Relaxed structures: InAlP2

One point defect at a time was put into InAlP2: Al vacancy (site 2 of 4); Al vacancy (site 3 of 4). The perfect cell has 48 atoms. Its lattice was held, and the atoms relaxed.

InAlP2 (R3m), relaxed in PBE:
{"group": "R3m", "cell": {"a": 4.05, "c": 79.573}, "sites": [["Al", "3a", 0, 0, 0.5026], ["Al", "3a", 0, 0, 0.625], ["Al", "3a", 0, 0, 0.875], ["Al", "3a", 0, 0, 0.9975], ["In", "3a", 0, 0, 0.1277], ["In", "3a", 0, 0, 0.2502], ["In", "3a", 0, 0, 0.3726], ["In", "3a", 0, 0, 0.7501], ["P", "3a", 0, 0, 0.0273], ["P", "3a", 0, 0, 0.1601], ["P", "3a", 0, 0, 0.2826], ["P", "3a", 0, 0, 0.4048], ["P", "3a", 0, 0, 0.5326], ["P", "3a", 0, 0, 0.655], ["P", "3a", 0, 0, 0.7823], ["P", "3a", 0, 0, 0.9048]]}

A neutral Al vacancy (site 2 of 4) in InAlP2 (R3m), 48-atom cell, spin-polarized, relaxed in PBE:
47
Lattice="0 7.014 0 -6.0743 3.507 0 -2.0248 1.169 26.5245" pbc="T T T"
P -6.076 3.508 2.166
P -2.024 3.507 2.166
P -4.049 7.013 2.166
In -4.05 2.338 3.127
In -6.074 5.845 3.132
In -2.025 5.845 3.132
P -4.05 2.338 5.691
P -6.074 5.845 5.697
P -2.025 5.845 5.697
In -2.027 1.17 6.675
In -4.05 4.674 6.676
In -6.073 8.184 6.676
P -2.033 1.174 9.232
P -4.05 4.667 9.232
P -6.066 8.188 9.232
In -6.074 3.507 10.247
In -2.026 3.506 10.246
In -4.05 7.015 10.246
P -6.174 3.564 12.776
P -1.922 3.565 12.775
P -4.049 6.896 12.775
Al -6.074 5.844 13.493
Al -2.024 5.845 13.493
P -4.05 2.338 15.791
P -6.074 5.845 15.874
P -2.025 5.845 15.874
Al -2.046 1.181 16.517
Al -4.05 4.652 16.517
Al -6.053 8.195 16.517
P -2.034 1.174 18.912
P -4.05 4.665 18.912
P -6.065 8.188 18.912
In -6.076 3.508 19.868
In -2.023 3.508 19.868
In -4.05 7.012 19.868
P -6.076 3.508 22.462
P -2.022 3.508 22.462
P -4.05 7.011 22.462
Al -4.049 2.338 23.181
Al -6.074 5.845 23.186
Al -2.025 5.845 23.186
P -4.05 2.338 25.581
P -6.074 5.845 25.585
P -2.025 5.845 25.585
Al -2.025 1.169 26.312
Al -4.049 4.676 26.312
Al -6.074 8.183 26.312

A neutral Al vacancy (site 3 of 4) in InAlP2 (R3m), 48-atom cell, spin-polarized, relaxed in PBE:
47
Lattice="0 7.014 0 -6.0743 3.507 0 -2.0248 1.169 26.5245" pbc="T T T"
P -6.074 3.508 2.161
P -2.026 3.508 2.154
P -4.05 7.014 2.161
In -4.049 2.338 3.118
In -6.077 5.846 3.118
In -2.025 5.844 3.118
P -6.077 5.846 5.687
P -2.023 5.846 5.687
P -4.049 9.35 5.687
In -2.025 1.169 6.664
In -4.05 4.676 6.653
In -6.074 8.183 6.664
P -2.024 1.169 9.225
P -4.049 4.676 9.213
P -6.074 8.183 9.225
In -6.07 3.509 10.206
In -2.028 3.509 10.205
In -4.049 7.009 10.206
P -6.068 3.509 12.781
P -2.028 3.509 12.781
P -4.048 7.008 12.781
Al -4.048 2.341 13.526
Al -6.069 5.842 13.527
Al -2.027 5.842 13.526
P -6.213 5.925 15.879
P -1.883 5.925 15.877
P -4.048 9.189 15.877
Al -2.023 1.168 16.649
Al -6.073 8.182 16.649
P -4.05 4.676 18.562
P -2.026 1.169 19.016
P -6.075 8.184 19.016
In -5.956 3.576 19.853
In -2.143 3.575 19.853
In -4.05 6.877 19.853
P -6.064 3.514 22.458
P -2.037 3.514 22.457
P -4.05 7.002 22.458
Al -6.076 5.846 23.174
Al -2.024 5.846 23.174
Al -4.05 9.351 23.174
P -6.079 5.848 25.578
P -2.022 5.848 25.578
P -4.05 9.348 25.578
Al -2.025 1.169 26.303
Al -4.05 4.676 26.294
Al -6.075 8.183 26.303
